Relaxed structures: Sn2GeSi

A uniaxial stress strained Sn2GeSi along [001]. Positive strain is tensile. Indices refer to the conventional cell of the ordered crystal (Pm). The atoms and the rest of the lattice relaxed, so that the only stress is the imposed one.

Sn2GeSi (Pm), relaxed in PBE (GPAW):
{"group": "Pm", "cell": {"a": 7.498, "b": 4.323, "c": 14.178, "beta": 90.17}, "sites": [["Ge", "1a", 0.0134, 0, 0.898], ["Ge", "1b", 0.1888, 0.5, 0.3547], ["Ge", "1b", 0.4824, 0.5, 0.9002], ["Ge", "1b", 0.501, 0.5, 0.4163], ["Si", "1a", 0.3338, 0, 0.849], ["Si", "1a", 0.6637, 0, 0.1505], ["Si", "1b", 0.5121, 0.5, 0.5921], ["Si", "1b", 0.8099, 0.5, 0.6521], ["Sn", "1a", 0.0107, 0, 0.4057], ["Sn", "1a", 0.3497, 0, 0.6606], ["Sn", "1a", 0.6562, 0, 0.3383], ["Sn", "1a", 0.9835, 0, 0.6019], ["Sn", "1a", 0.9885, 0, 0.088], ["Sn", "1b", 0.1709, 0.5, 0.1671], ["Sn", "1b", 0.509, 0.5, 0.0873], ["Sn", "1b", 0.8263, 0.5, 0.8382]]}

Sn2GeSi (Pm), relaxed in LDA (VASP):
{"group": "Pm", "cell": {"a": 7.369, "b": 4.242, "c": 13.947, "beta": 90.25}, "sites": [["Ge", "1a", 0.0132, 0, 0.8979], ["Ge", "1b", 0.1893, 0.5, 0.3548], ["Ge", "1b", 0.4818, 0.5, 0.9], ["Ge", "1b", 0.5011, 0.5, 0.4162], ["Si", "1a", 0.3339, 0, 0.8491], ["Si", "1a", 0.6636, 0, 0.1507], ["Si", "1b", 0.5123, 0.5, 0.5913], ["Si", "1b", 0.8102, 0.5, 0.6525], ["Sn", "1a", 0.0105, 0, 0.4059], ["Sn", "1a", 0.3507, 0, 0.6606], ["Sn", "1a", 0.6559, 0, 0.3385], ["Sn", "1a", 0.9855, 0, 0.6021], ["Sn", "1a", 0.9887, 0, 0.0872], ["Sn", "1b", 0.1709, 0.5, 0.1678], ["Sn", "1b", 0.5077, 0.5, 0.0866], ["Sn", "1b", 0.8247, 0.5, 0.8388]]}

Sn2GeSi (Pm), relaxed in r2SCAN (VASP):
{"group": "Pm", "cell": {"a": 7.43, "b": 4.28, "c": 14.055, "beta": 90.22}, "sites": [["Ge", "1a", 0.0137, 0, 0.8985], ["Ge", "1b", 0.1891, 0.5, 0.3544], ["Ge", "1b", 0.4827, 0.5, 0.9004], ["Ge", "1b", 0.5, 0.5, 0.4158], ["Si", "1a", 0.3337, 0, 0.8493], ["Si", "1a", 0.664, 0, 0.1507], ["Si", "1b", 0.5115, 0.5, 0.5912], ["Si", "1b", 0.8092, 0.5, 0.6522], ["Sn", "1a", 0.0114, 0, 0.4057], ["Sn", "1a", 0.349, 0, 0.6606], ["Sn", "1a", 0.6563, 0, 0.3387], ["Sn", "1a", 0.9839, 0, 0.6016], ["Sn", "1a", 0.9892, 0, 0.0879], ["Sn", "1b", 0.1714, 0.5, 0.1672], ["Sn", "1b", 0.5085, 0.5, 0.087], ["Sn", "1b", 0.8263, 0.5, 0.8387]]}

Sn2GeSi (Pm), -1% uniaxial strain along [001], relaxed in PBE (GPAW):
{"group": "Pm", "cell": {"a": 7.514, "b": 4.331, "c": 14.036, "beta": 90.17}, "sites": [["Ge", "1a", 0.0136, 0, 0.8976], ["Ge", "1b", 0.189, 0.5, 0.3552], ["Ge", "1b", 0.4822, 0.5, 0.8998], ["Ge", "1b", 0.5011, 0.5, 0.4159], ["Si", "1a", 0.3336, 0, 0.8493], ["Si", "1a", 0.6637, 0, 0.1501], ["Si", "1b", 0.5121, 0.5, 0.5923], ["Si", "1b", 0.8097, 0.5, 0.6517], ["Sn", "1a", 0.0112, 0, 0.4052], ["Sn", "1a", 0.3496, 0, 0.6601], ["Sn", "1a", 0.6566, 0, 0.3388], ["Sn", "1a", 0.9833, 0, 0.6026], ["Sn", "1a", 0.9882, 0, 0.0884], ["Sn", "1b", 0.1708, 0.5, 0.1666], ["Sn", "1b", 0.5091, 0.5, 0.0877], ["Sn", "1b", 0.8263, 0.5, 0.8387]]}

Sn2GeSi (Pm), -1% uniaxial strain along [001], relaxed in LDA (VASP):
{"group": "Pm", "cell": {"a": 7.375, "b": 4.258, "c": 13.807, "beta": 90.19}, "sites": [["Ge", "1a", 0.0135, 0, 0.8977], ["Ge", "1b", 0.1893, 0.5, 0.3555], ["Ge", "1b", 0.4813, 0.5, 0.8995], ["Ge", "1b", 0.5015, 0.5, 0.4157], ["Si", "1a", 0.3338, 0, 0.8494], ["Si", "1a", 0.663, 0, 0.15], ["Si", "1b", 0.5121, 0.5, 0.5916], ["Si", "1b", 0.8104, 0.5, 0.652], ["Sn", "1a", 0.0112, 0, 0.4053], ["Sn", "1a", 0.3503, 0, 0.66], ["Sn", "1a", 0.6564, 0, 0.3389], ["Sn", "1a", 0.9849, 0, 0.6026], ["Sn", "1a", 0.9888, 0, 0.088], ["Sn", "1b", 0.1699, 0.5, 0.1671], ["Sn", "1b", 0.5076, 0.5, 0.0872], ["Sn", "1b", 0.8259, 0.5, 0.8396]]}

Sn2GeSi (Pm), -1% uniaxial strain along [001], relaxed in r2SCAN (VASP):
{"group": "Pm", "cell": {"a": 7.443, "b": 4.288, "c": 13.914, "beta": 90.21}, "sites": [["Ge", "1a", 0.0138, 0, 0.8981], ["Ge", "1b", 0.1893, 0.5, 0.3549], ["Ge", "1b", 0.4823, 0.5, 0.9], ["Ge", "1b", 0.5001, 0.5, 0.4155], ["Si", "1a", 0.3336, 0, 0.8496], ["Si", "1a", 0.6639, 0, 0.1503], ["Si", "1b", 0.5116, 0.5, 0.5914], ["Si", "1b", 0.8092, 0.5, 0.6518], ["Sn", "1a", 0.0118, 0, 0.4052], ["Sn", "1a", 0.349, 0, 0.6601], ["Sn", "1a", 0.6566, 0, 0.3392], ["Sn", "1a", 0.9837, 0, 0.6022], ["Sn", "1a", 0.9889, 0, 0.0884], ["Sn", "1b", 0.1712, 0.5, 0.1666], ["Sn", "1b", 0.5087, 0.5, 0.0874], ["Sn", "1b", 0.8263, 0.5, 0.8393]]}

Sn2GeSi (Pm), -1% uniaxial strain along [001], relaxed in PBEsol (SIESTA):
{"group": "Pm", "cell": {"a": 7.46, "b": 4.299, "c": 13.932, "beta": 90.19}, "sites": [["Ge", "1a", 0.0138, 0, 0.8974], ["Ge", "1b", 0.189, 0.5, 0.3557], ["Ge", "1b", 0.4814, 0.5, 0.8995], ["Ge", "1b", 0.5017, 0.5, 0.4157], ["Si", "1a", 0.3337, 0, 0.8491], ["Si", "1a", 0.6636, 0, 0.1497], ["Si", "1b", 0.512, 0.5, 0.592], ["Si", "1b", 0.8103, 0.5, 0.6521], ["Sn", "1a", 0.0105, 0, 0.4055], ["Sn", "1a", 0.35, 0, 0.6598], ["Sn", "1a", 0.6565, 0, 0.3384], ["Sn", "1a", 0.9841, 0, 0.603], ["Sn", "1a", 0.9886, 0, 0.0881], ["Sn", "1b", 0.1706, 0.5, 0.1669], ["Sn", "1b", 0.5084, 0.5, 0.0875], ["Sn", "1b", 0.8257, 0.5, 0.8394]]}

Sn2GeSi (Pm), -2% uniaxial strain along [001], relaxed in PBE (GPAW):
{"group": "Pm", "cell": {"a": 7.53, "b": 4.339, "c": 13.894, "beta": 90.18}, "sites": [["Ge", "1a", 0.0138, 0, 0.8971], ["Ge", "1b", 0.1893, 0.5, 0.3558], ["Ge", "1b", 0.4819, 0.5, 0.8993], ["Ge", "1b", 0.5012, 0.5, 0.4155], ["Si", "1a", 0.3336, 0, 0.8496], ["Si", "1a", 0.6636, 0, 0.1497], ["Si", "1b", 0.512, 0.5, 0.5926], ["Si", "1b", 0.8095, 0.5, 0.6512], ["Sn", "1a", 0.0117, 0, 0.4047], ["Sn", "1a", 0.3494, 0, 0.6595], ["Sn", "1a", 0.657, 0, 0.3394], ["Sn", "1a", 0.983, 0, 0.6032], ["Sn", "1a", 0.9878, 0, 0.0888], ["Sn", "1b", 0.1707, 0.5, 0.166], ["Sn", "1b", 0.5092, 0.5, 0.0882], ["Sn", "1b", 0.8263, 0.5, 0.8393]]}

Sn2GeSi (Pm), -2% uniaxial strain along [001], relaxed in LDA (VASP):
{"group": "Pm", "cell": {"a": 7.392, "b": 4.268, "c": 13.667, "beta": 90.19}, "sites": [["Ge", "1a", 0.0135, 0, 0.8973], ["Ge", "1b", 0.1895, 0.5, 0.356], ["Ge", "1b", 0.481, 0.5, 0.8989], ["Ge", "1b", 0.5014, 0.5, 0.4153], ["Si", "1a", 0.3336, 0, 0.8499], ["Si", "1a", 0.663, 0, 0.1497], ["Si", "1b", 0.512, 0.5, 0.592], ["Si", "1b", 0.8103, 0.5, 0.6514], ["Sn", "1a", 0.0117, 0, 0.4046], ["Sn", "1a", 0.3501, 0, 0.6594], ["Sn", "1a", 0.6567, 0, 0.3396], ["Sn", "1a", 0.9846, 0, 0.6031], ["Sn", "1a", 0.9885, 0, 0.0886], ["Sn", "1b", 0.1701, 0.5, 0.1664], ["Sn", "1b", 0.508, 0.5, 0.0876], ["Sn", "1b", 0.8259, 0.5, 0.8402]]}

Sn2GeSi (Pm), -2% uniaxial strain along [001], relaxed in r2SCAN (VASP):
{"group": "Pm", "cell": {"a": 7.456, "b": 4.298, "c": 13.774, "beta": 90.19}, "sites": [["Ge", "1a", 0.0138, 0, 0.8977], ["Ge", "1b", 0.1894, 0.5, 0.3554], ["Ge", "1b", 0.482, 0.5, 0.8995], ["Ge", "1b", 0.5001, 0.5, 0.4151], ["Si", "1a", 0.3334, 0, 0.85], ["Si", "1a", 0.6637, 0, 0.1498], ["Si", "1b", 0.5116, 0.5, 0.5918], ["Si", "1b", 0.8092, 0.5, 0.6513], ["Sn", "1a", 0.0122, 0, 0.4046], ["Sn", "1a", 0.3489, 0, 0.6596], ["Sn", "1a", 0.6567, 0, 0.3397], ["Sn", "1a", 0.9835, 0, 0.6028], ["Sn", "1a", 0.989, 0, 0.089], ["Sn", "1b", 0.1709, 0.5, 0.1659], ["Sn", "1b", 0.5091, 0.5, 0.088], ["Sn", "1b", 0.8265, 0.5, 0.8399]]}

Sn2GeSi (Pm), -2% uniaxial strain along [001], relaxed in PBEsol (SIESTA):
{"group": "Pm", "cell": {"a": 7.476, "b": 4.308, "c": 13.792, "beta": 90.18}, "sites": [["Ge", "1a", 0.0137, 0, 0.897], ["Ge", "1b", 0.1896, 0.5, 0.3563], ["Ge", "1b", 0.481, 0.5, 0.8989], ["Ge", "1b", 0.502, 0.5, 0.4154], ["Si", "1a", 0.3334, 0, 0.8495], ["Si", "1a", 0.6634, 0, 0.1494], ["Si", "1b", 0.5119, 0.5, 0.5924], ["Si", "1b", 0.8103, 0.5, 0.6515], ["Sn", "1a", 0.0113, 0, 0.4049], ["Sn", "1a", 0.3498, 0, 0.6592], ["Sn", "1a", 0.6571, 0, 0.3391], ["Sn", "1a", 0.9838, 0, 0.6036], ["Sn", "1a", 0.9882, 0, 0.0887], ["Sn", "1b", 0.1705, 0.5, 0.1664], ["Sn", "1b", 0.5085, 0.5, 0.0879], ["Sn", "1b", 0.8256, 0.5, 0.8399]]}

Sn2GeSi (Pm), -3% uniaxial strain along [001], relaxed in PBE (GPAW):
{"group": "Pm", "cell": {"a": 7.548, "b": 4.348, "c": 13.752, "beta": 90.18}, "sites": [["Ge", "1a", 0.014, 0, 0.8967], ["Ge", "1b", 0.1896, 0.5, 0.3565], ["Ge", "1b", 0.4818, 0.5, 0.8988], ["Ge", "1b", 0.5013, 0.5, 0.4151], ["Si", "1a", 0.3335, 0, 0.85], ["Si", "1a", 0.6635, 0, 0.1494], ["Si", "1b", 0.5118, 0.5, 0.593], ["Si", "1b", 0.8093, 0.5, 0.6506], ["Sn", "1a", 0.0122, 0, 0.404], ["Sn", "1a", 0.3491, 0, 0.6588], ["Sn", "1a", 0.6573, 0, 0.34], ["Sn", "1a", 0.9826, 0, 0.6038], ["Sn", "1a", 0.9874, 0, 0.0893], ["Sn", "1b", 0.1707, 0.5, 0.1655], ["Sn", "1b", 0.5094, 0.5, 0.0887], ["Sn", "1b", 0.8263, 0.5, 0.8399]]}

Sn2GeSi (Pm), -3% uniaxial strain along [001], relaxed in LDA (VASP):
{"group": "Pm", "cell": {"a": 7.408, "b": 4.278, "c": 13.528, "beta": 90.2}, "sites": [["Ge", "1a", 0.0137, 0, 0.8968], ["Ge", "1b", 0.1897, 0.5, 0.3566], ["Ge", "1b", 0.4807, 0.5, 0.8983], ["Ge", "1b", 0.5014, 0.5, 0.415], ["Si", "1a", 0.3336, 0, 0.8503], ["Si", "1a", 0.6629, 0, 0.1493], ["Si", "1b", 0.512, 0.5, 0.5926], ["Si", "1b", 0.8104, 0.5, 0.6508], ["Sn", "1a", 0.0122, 0, 0.4038], ["Sn", "1a", 0.3498, 0, 0.6588], ["Sn", "1a", 0.6568, 0, 0.3403], ["Sn", "1a", 0.9842, 0, 0.6037], ["Sn", "1a", 0.9882, 0, 0.0892], ["Sn", "1b", 0.1701, 0.5, 0.1657], ["Sn", "1b", 0.5083, 0.5, 0.0881], ["Sn", "1b", 0.826, 0.5, 0.8409]]}

Sn2GeSi (Pm), -3% uniaxial strain along [001], relaxed in r2SCAN (VASP):
{"group": "Pm", "cell": {"a": 7.47, "b": 4.307, "c": 13.633, "beta": 90.19}, "sites": [["Ge", "1a", 0.0139, 0, 0.8973], ["Ge", "1b", 0.1896, 0.5, 0.3559], ["Ge", "1b", 0.4818, 0.5, 0.899], ["Ge", "1b", 0.5002, 0.5, 0.4148], ["Si", "1a", 0.3333, 0, 0.8506], ["Si", "1a", 0.6636, 0, 0.1493], ["Si", "1b", 0.5115, 0.5, 0.5923], ["Si", "1b", 0.8092, 0.5, 0.6507], ["Sn", "1a", 0.0127, 0, 0.4039], ["Sn", "1a", 0.3488, 0, 0.6591], ["Sn", "1a", 0.6569, 0, 0.3402], ["Sn", "1a", 0.9833, 0, 0.6034], ["Sn", "1a", 0.9888, 0, 0.0895], ["Sn", "1b", 0.1706, 0.5, 0.1652], ["Sn", "1b", 0.5092, 0.5, 0.0885], ["Sn", "1b", 0.8266, 0.5, 0.8404]]}

Sn2GeSi (Pm), -3% uniaxial strain along [001], relaxed in PBEsol (SIESTA):
{"group": "Pm", "cell": {"a": 7.492, "b": 4.318, "c": 13.651, "beta": 90.18}, "sites": [["Ge", "1a", 0.0139, 0, 0.8967], ["Ge", "1b", 0.1895, 0.5, 0.3569], ["Ge", "1b", 0.481, 0.5, 0.8983], ["Ge", "1b", 0.5019, 0.5, 0.415], ["Si", "1a", 0.3335, 0, 0.85], ["Si", "1a", 0.6633, 0, 0.149], ["Si", "1b", 0.5118, 0.5, 0.5929], ["Si", "1b", 0.8103, 0.5, 0.6509], ["Sn", "1a", 0.0115, 0, 0.4041], ["Sn", "1a", 0.3495, 0, 0.6587], ["Sn", "1a", 0.657, 0, 0.3397], ["Sn", "1a", 0.9835, 0, 0.604], ["Sn", "1a", 0.988, 0, 0.0893], ["Sn", "1b", 0.1705, 0.5, 0.1656], ["Sn", "1b", 0.5089, 0.5, 0.0884], ["Sn", "1b", 0.826, 0.5, 0.8405]]}

Sn2GeSi (Pm), -3% uniaxial strain along [001], other dimensions held, relaxed in PBE (GPAW):
{"group": "Pm", "cell": {"a": 7.498, "b": 4.323, "c": 13.752, "beta": 90.16}, "sites": [["Ge", "1a", 0.014, 0, 0.8968], ["Ge", "1b", 0.1898, 0.5, 0.3565], ["Ge", "1b", 0.4814, 0.5, 0.8988], ["Ge", "1b", 0.5019, 0.5, 0.4153], ["Si", "1a", 0.3336, 0, 0.8497], ["Si", "1a", 0.6631, 0, 0.1493], ["Si", "1b", 0.512, 0.5, 0.5928], ["Si", "1b", 0.8097, 0.5, 0.651], ["Sn", "1a", 0.0119, 0, 0.4043], ["Sn", "1a", 0.3495, 0, 0.6591], ["Sn", "1a", 0.6571, 0, 0.3395], ["Sn", "1a", 0.983, 0, 0.6036], ["Sn", "1a", 0.9876, 0, 0.089], ["Sn", "1b", 0.1703, 0.5, 0.1661], ["Sn", "1b", 0.5088, 0.5, 0.0883], ["Sn", "1b", 0.8262, 0.5, 0.8399]]}

Sn2GeSi (Pm), -3% uniaxial strain along [001], other dimensions held, relaxed in LDA (VASP):
{"group": "Pm", "cell": {"a": 7.369, "b": 4.243, "c": 13.528, "beta": 90.24}, "sites": [["Ge", "1a", 0.0135, 0, 0.8963], ["Ge", "1b", 0.1901, 0.5, 0.3566], ["Ge", "1b", 0.4805, 0.5, 0.8986], ["Ge", "1b", 0.502, 0.5, 0.4151], ["Si", "1a", 0.3336, 0, 0.85], ["Si", "1a", 0.6633, 0, 0.1491], ["Si", "1b", 0.5124, 0.5, 0.5922], ["Si", "1b", 0.8101, 0.5, 0.6514], ["Sn", "1a", 0.0119, 0, 0.4047], ["Sn", "1a", 0.3506, 0, 0.6589], ["Sn", "1a", 0.6571, 0, 0.3395], ["Sn", "1a", 0.9849, 0, 0.6042], ["Sn", "1a", 0.9883, 0, 0.0882], ["Sn", "1b", 0.1698, 0.5, 0.1664], ["Sn", "1b", 0.5074, 0.5, 0.088], ["Sn", "1b", 0.8243, 0.5, 0.8408]]}

Sn2GeSi (Pm), -3% uniaxial strain along [001], other dimensions held, relaxed in r2SCAN (VASP):
{"group": "Pm", "cell": {"a": 7.43, "b": 4.28, "c": 13.633, "beta": 90.21}, "sites": [["Ge", "1a", 0.0139, 0, 0.8974], ["Ge", "1b", 0.1898, 0.5, 0.356], ["Ge", "1b", 0.4816, 0.5, 0.899], ["Ge", "1b", 0.5006, 0.5, 0.415], ["Si", "1a", 0.3332, 0, 0.8503], ["Si", "1a", 0.6636, 0, 0.1493], ["Si", "1b", 0.5116, 0.5, 0.5921], ["Si", "1b", 0.8093, 0.5, 0.651], ["Sn", "1a", 0.0124, 0, 0.4042], ["Sn", "1a", 0.3488, 0, 0.6593], ["Sn", "1a", 0.6567, 0, 0.3397], ["Sn", "1a", 0.9835, 0, 0.6032], ["Sn", "1a", 0.9889, 0, 0.0892], ["Sn", "1b", 0.1708, 0.5, 0.1658], ["Sn", "1b", 0.5089, 0.5, 0.0881], ["Sn", "1b", 0.8263, 0.5, 0.8403]]}

Sn2GeSi (Pm), -3% uniaxial strain along [001], other dimensions held, relaxed in PBEsol (SIESTA):
{"group": "Pm", "cell": {"a": 7.444, "b": 4.291, "c": 13.651, "beta": 90.18}, "sites": [["Ge", "1a", 0.0141, 0, 0.8968], ["Ge", "1b", 0.19, 0.5, 0.357], ["Ge", "1b", 0.4805, 0.5, 0.8984], ["Ge", "1b", 0.5028, 0.5, 0.4152], ["Si", "1a", 0.3335, 0, 0.8496], ["Si", "1a", 0.6631, 0, 0.1488], ["Si", "1b", 0.512, 0.5, 0.5926], ["Si", "1b", 0.8104, 0.5, 0.6515], ["Sn", "1a", 0.0113, 0, 0.4045], ["Sn", "1a", 0.3497, 0, 0.6588], ["Sn", "1a", 0.657, 0, 0.3389], ["Sn", "1a", 0.9837, 0, 0.604], ["Sn", "1a", 0.9883, 0, 0.089], ["Sn", "1b", 0.17, 0.5, 0.1663], ["Sn", "1b", 0.5082, 0.5, 0.0881], ["Sn", "1b", 0.8256, 0.5, 0.8406]]}
